CoPdCu2N (P4/mmm)

CoPdCu2N was built from CoPdNi2N (P4/mmm) by replacing Ni by Cu.

How was it computed?
We optimised the atoms and lattice with plane-wave r2SCAN in our DFT code, keeping the symmetry. We then ran r2SCAN+SOC (VASP) on the result. For comparison we relaxed it with PBEsol (our DFT code) and the machine-learned potential MACE-MPA-0.

Computing times, on virtual CPUs of a shared Intel Xeon server
Method | k-points | One run
r2SCAN (our DFT code) | 9×9×10 | 2 min on 1 CPU
PBEsol (our DFT code) | 9×9×10 | 62 s on 1 CPU
r2SCAN+SOC (VASP) | 9×9×10 | not given
r2SCAN (our DFT code, second run) | 9×9×10 | 1.8 min on 2 CPUs
OFR2 (VASP) | 9×9×10 | not given
MACE-MPA-0 | n/a | under 1 s on 1 CPU
PBEsol+DMFT (w2dynamics) | 16×16×16 | not given
One run is the wall time to compute the 5-atom cell from scratch, at fixed geometry with those k-points, plus any analysis of its bands, orbitals and charges, which differs between methods. DMFT's k-points and times are for primitive cells, which can have fewer atoms, and one run covers its bands and all the iterations of its loop.

r2SCAN tends to overstate a metal's moments. The density of states is a broadened average over interpolated bands, and can be 20% or more from the value at the Fermi level itself. The spins were started parallel, and another order may lie lower.

What does the calculation predict?
Property | r2SCAN | PBEsol | r2SCAN+SOC | MACE-MPA-0
Formation energy (eV/atom) | 0.059 | 0.054 | n/a | 0.104
Spin moment per atom (μB) | 0.36 | 0.28 | 0.35 | n/a
Volume per atom (Å³) | 11.29 | 10.95 | n/a | 11.35
Bulk modulus (GPa) | n/a | 206 | n/a | 142
Density of states at E_F (states/eV per atom) | 0.34 | 0.70 | 0.65 | n/a
Shear modulus (GPa) | n/a | 76 | n/a | 54
Debye temperature from elasticity (K) | n/a | 431 | n/a | 366
Highest phonon at Γ (cm⁻¹) | 682 | 684 | n/a | 514

It has no band gap in r2SCAN. The hybrid HSE06 in our DFT code has no result, as its electronic state failed the program's own checks. The hybrid HSE06 in the program VASP has no result, as it failed a test of convergence. Dynamical mean-field theory (PBEsol+DMFT in w2dynamics; U = 8.1 eV and J = 0.88 eV on Co d; a static U of 6 eV on N p) describes the paramagnet at 600 K. Such results depend on U and J, and some true Mott insulators stay metals. The paramagnet is a bad metal, in which d electrons of Co scatter too strongly to form quasiparticles, so it has no mass enhancement. It has unscreened d moments of up to 1.3 μB.

What is known of its stability?
At 0 K, r2SCAN finds no imaginary vibration at the zone centre. In r2SCAN it is unstable against its elements.

Where are the atoms?
The crystal is tetragonal (P4/mmm). Its primitive cell in POSCAR format:
CoPdCu2N
1.0
3.9126 0 0
0 3.9126 0
0 0 3.6862
N Co Cu Pd
1 1 2 1
Direct
0 0 0.5
0 0 0
0 0.5 0.5
0.5 0 0.5
0.5 0.5 0